Computed properties of CdSm2Y (P4mm)

CdSm2Y was modelled from MgLa2Y (P4mm) by replacing La by Sm, then replacing Mg by Cd.

We optimised the atoms and lattice with plane-wave PBEsol, keeping the symmetry. For comparison we relaxed it with the machine-learned potential PET-OMat-S.

Computing times, on virtual CPUs of a shared AMD EPYC server
Method | k-points | One run
PBEsol | 10×10×4 | 1.7 min on 2 CPUs
PET-OMat-S | n/a | under 1 s on 1 CPU
One run is the wall time to compute the 4-atom cell from scratch, at fixed geometry with those k-points, plus any analysis of its bands, orbitals and charges, which differs between methods.

PBEsol: Without U the 4f levels lie too near the Fermi level. The Fermi velocity is from interpolated bands, which at times puts it 10 to 20% too low. The density of states is a broadened average over interpolated bands, and can be 20% or more from the value at the Fermi level itself. Bulk CdSm2Y was computed with parallel spins. At its relaxed geometry under PBEsol, the lower of two antiparallel starts ends within 15 meV per magnetic atom, so the true order is left open.

Property | PBEsol | PET-OMat-S
Formation energy (eV/atom) | −0.169 | −0.166
Spin moment per atom (μB) | 3.38 | n/a
Volume per atom (Å³) | 30.13 | 30.39
Bulk modulus (GPa) | n/a | 40
Density of states at E_F (states/eV per atom) | 4.37 | n/a
Highest phonon at Γ (cm⁻¹) | 124 | 121
Mean Fermi velocity (10⁵ m/s) | 0.7 | n/a

It has no band gap in PBEsol, and the states at the Fermi level are mainly Sm f. r2SCAN in a DFT program has no result, as it didn't converge within the allowed steps. The hybrid HSE06 in a DFT program has no result, as its electronic state failed the program's own checks.

At 0 K, PBEsol finds no imaginary vibration at the zone centre.

data_CdSm2Y
_symmetry_space_group_name_H-M 'P4mm'
_symmetry_Int_Tables_number 99
_cell_length_a 3.702
_cell_length_b 3.702
_cell_length_c 8.795
_cell_angle_alpha 90
_cell_angle_beta 90
_cell_angle_gamma 90
loop_
_atom_site_label
_atom_site_fract_x
_atom_site_fract_y
_atom_site_fract_z
Cd1 0.5 0.5 0.7623
Y1 0 0 0.5637
Sm1 0 0 0.9889
Sm2 0.5 0.5 0.281